Relaxed structures: LaRuIrP2

In LaRuIrP2, every Ru atom was replaced by Cu or Pt. Each began in the structure of LaRuIrP2, and the atoms and the lattice relaxed within its symmetry.

LaRuIrP2 (I-4m2), relaxed in vdW-DF-cx (Quantum ESPRESSO):
{"group": "I-4m2", "cell": {"a": 3.968, "c": 11.128}, "sites": [["Ir", "2d", 0, 0.5, 0.75], ["La", "2a", 0, 0, 0], ["P", "4e", 0, 0, 0.3618], ["Ru", "2c", 0, 0.5, 0.25]]}

LaRuIrP2 (I-4m2), relaxed in SCAN (VASP):
{"group": "I-4m2", "cell": {"a": 3.955, "c": 11.328}, "sites": [["Ir", "2d", 0, 0.5, 0.75], ["La", "2a", 0, 0, 0], ["P", "4e", 0, 0, 0.3575], ["Ru", "2c", 0, 0.5, 0.25]]}

LaRuIrP2 (I-4m2), relaxed in SCAN+rVV10 (VASP):
{"group": "I-4m2", "cell": {"a": 3.952, "c": 11.267}, "sites": [["Ir", "2d", 0, 0.5, 0.75], ["La", "2a", 0, 0, 0], ["P", "4e", 0, 0, 0.3582], ["Ru", "2c", 0, 0.5, 0.25]]}

LaRuIrP2 (I-4m2), relaxed in vdW-DF2 (SIESTA):
{"group": "I-4m2", "cell": {"a": 4.112, "c": 11.697}, "sites": [["Ir", "2d", 0, 0.5, 0.75], ["La", "2a", 0, 0, 0], ["P", "4e", 0, 0, 0.3587], ["Ru", "2c", 0, 0.5, 0.25]]}

LaCuIrP2 (I-4m2), relaxed in HSE06 (our DFT code):
{"group": "I-4m2", "cell": {"a": 4.067, "c": 9.984}, "sites": [["Cu", "2c", 0, 0.5, 0.25], ["Ir", "2d", 0, 0.5, 0.75], ["La", "2a", 0, 0, 0], ["P", "4e", 0, 0, 0.3789]]}

LaCuIrP2 (I-4m2), relaxed in vdW-DF2 (SIESTA) (doubtful: it relaxed to a cell whose proportions differ from the given one's by over 8%):
{"group": "I-4m2", "cell": {"a": 4.119, "c": 11.398}, "sites": [["Cu", "2c", 0, 0.5, 0.25], ["Ir", "2d", 0, 0.5, 0.75], ["La", "2a", 0, 0, 0], ["P", "4e", 0, 0, 0.3649]]}

LaPtIrP2 (I-4m2), relaxed in vdW-DF-cx (Quantum ESPRESSO):
{"group": "I-4m2", "cell": {"a": 3.942, "c": 11.259}, "sites": [["Ir", "2d", 0, 0.5, 0.75], ["La", "2a", 0, 0, 0], ["P", "4e", 0, 0, 0.3771], ["Pt", "2c", 0, 0.5, 0.25]]}

LaPtIrP2 (I-4m2), relaxed in SCAN (VASP):
{"group": "I-4m2", "cell": {"a": 3.896, "c": 11.597}, "sites": [["Ir", "2d", 0, 0.5, 0.75], ["La", "2a", 0, 0, 0], ["P", "4e", 0, 0, 0.3714], ["Pt", "2c", 0, 0.5, 0.25]]}

LaPtIrP2 (I-4m2), relaxed in SCAN+rVV10 (VASP):
{"group": "I-4m2", "cell": {"a": 3.892, "c": 11.547}, "sites": [["Ir", "2d", 0, 0.5, 0.75], ["La", "2a", 0, 0, 0], ["P", "4e", 0, 0, 0.372], ["Pt", "2c", 0, 0.5, 0.25]]}

LaPtIrP2 (I-4m2), relaxed in HSE06 (our DFT code):
{"group": "I-4m2", "cell": {"a": 3.914, "c": 11.525}, "sites": [["Ir", "2d", 0, 0.5, 0.75], ["La", "2a", 0, 0, 0], ["P", "4e", 0, 0, 0.374], ["Pt", "2c", 0, 0.5, 0.25]]}

LaPtIrP2 (I-4m2), relaxed in vdW-DF2 (SIESTA):
{"group": "I-4m2", "cell": {"a": 4.158, "c": 11.654}, "sites": [["Ir", "2d", 0, 0.5, 0.75], ["La", "2a", 0, 0, 0], ["P", "4e", 0, 0, 0.3702], ["Pt", "2c", 0, 0.5, 0.25]]}
